Computed properties of La4ScSbSe2 (P2/m)

This crystal was built from La4BiSbSe2 (P2/m) by replacing Bi by Sc.

Method
We optimised the atoms and lattice with plane-wave PBEsol, keeping the symmetry. For comparison we relaxed it with the hybrid HSE06, the machine-learned potential SevenNet-l3i5 and r2SCAN.

Computing times, on virtual CPUs of a shared AMD EPYC server
Method | k-points | One run
PBEsol | 5×8×5 | 78 s on 1 CPU
r2SCAN | 5×8×5 | 97 s on 1 CPU
HISS | 4×7×4 | 82 s on 4 CPUs
HSE06 | 4×7×4 | 85 s on 4 CPUs
SevenNet-l3i5 | n/a | under 1 s on 1 CPU
One run is the wall time to compute the 8-atom cell from scratch, at fixed geometry with those k-points, plus any analysis of its bands, orbitals and charges, which differs between methods.

The cell's proportions changed by 33% as it relaxed. A machine-learned potential finds that this structure, once disturbed, distorts and gains at least 73 meV per atom. HSE06 tends to make a metal's bands too wide and its moments too large, so a GGA is often nearer to measurement. The density of states is a broadened average over interpolated bands, and can be 20% or more from the value at the Fermi level itself.

Properties
Property | Method and value
Formation energy (eV/atom) | PBEsol gives −1.069, HSE06 gives −1.225, SevenNet-l3i5 gives −1.098, r2SCAN gives −1.239
Volume per atom (Å³) | PBEsol gives 29.61, HSE06 gives 31.04, SevenNet-l3i5 gives 32.29, r2SCAN gives 31.28
Bulk modulus (GPa) | PBEsol gives 53, SevenNet-l3i5 gives 41, r2SCAN gives 51
Density of states at E_F (states/eV per atom) | PBEsol gives 1.17, HSE06 gives 0.53, r2SCAN gives 0.92
Shear modulus (GPa) | PBEsol gives 21, SevenNet-l3i5 gives 17, r2SCAN gives 20
Debye temperature from elasticity (K) | PBEsol gives 199, SevenNet-l3i5 gives 179, r2SCAN gives 198

It has no band gap in PBEsol, and the states at the Fermi level are mainly La d and Sc d. It has none in HISS or HSE06 either.

Stability
At 0 K, PBEsol finds it unstable, with imaginary vibration at the zone centre (down to 107i cm⁻¹).

Structure
Monoclinic, P2/m (No. 10), with a = 6.741 Å, b = 4.249 Å, c = 8.726 Å, β = 108.6°
Se 1f (0, 1/2, 1/2), 1g (1/2, 0, 1/2)
Sb 1e (1/2, 1/2, 0)
La 2m (0.259, 0, 0.729), 2n (0.260, 1/2, 0.280)
Sc 1a (0, 0, 0)